Relaxed structures: Gd2MoO6

In Gd2MoO6, every Mo atom was replaced by Cr or W. Each began in the structure of Gd2MoO6, and the atoms and the lattice relaxed within its symmetry.

Gd2MoO6 (I-42m), spin-polarized, unstable to distortion according to a learned potential, relaxed in r2SCAN (VASP):
{"group": "I-42m", "cell": {"a": 4.127, "c": 15.605}, "sites": [["Gd", "4e", 0, 0, 0.317], ["Mo", "2a", 0, 0, 0], ["O", "4d", 0, 0.5, 0.25], ["O", "8i", 0.2397, 0.2397, 0.9307]]}

Gd2CrO6 (I-42m), spin-polarized, relaxed in r2SCAN (VASP):
{"group": "I-42m", "cell": {"a": 4.111, "c": 15.029}, "sites": [["Cr", "2a", 0, 0, 0], ["Gd", "4e", 0, 0, 0.3203], ["O", "4d", 0, 0.5, 0.25], ["O", "8i", 0.2276, 0.2276, 0.9343]]}

Gd2WO6 (I-42m), spin-polarized, unstable to distortion according to a learned potential, relaxed in r2SCAN (VASP):
{"group": "I-42m", "cell": {"a": 4.132, "c": 15.665}, "sites": [["Gd", "4e", 0, 0, 0.3167], ["O", "4d", 0, 0.5, 0.25], ["O", "8i", 0.2419, 0.2419, 0.9303], ["W", "2a", 0, 0, 0]]}

Gd2CrO6 (I-42m), held on the lattice of Gd2MoO6, spin-polarized, relaxed in PBEsol (VASP):
{"group": "I-42m", "cell": {"a": 4.101, "c": 15.529}, "sites": [["Cr", "2a", 0, 0, 0], ["Gd", "4e", 0, 0, 0.3209], ["O", "4d", 0, 0.5, 0.25], ["O", "8i", 0.2264, 0.2264, 0.9353]]}

Gd2CrO6 (I-42m), held on the lattice of Gd2MoO6, spin-polarized, relaxed in r2SCAN (VASP):
{"group": "I-42m", "cell": {"a": 4.127, "c": 15.602}, "sites": [["Cr", "2a", 0, 0, 0], ["Gd", "4e", 0, 0, 0.3207], ["O", "4d", 0, 0.5, 0.25], ["O", "8i", 0.226, 0.226, 0.9353]]}
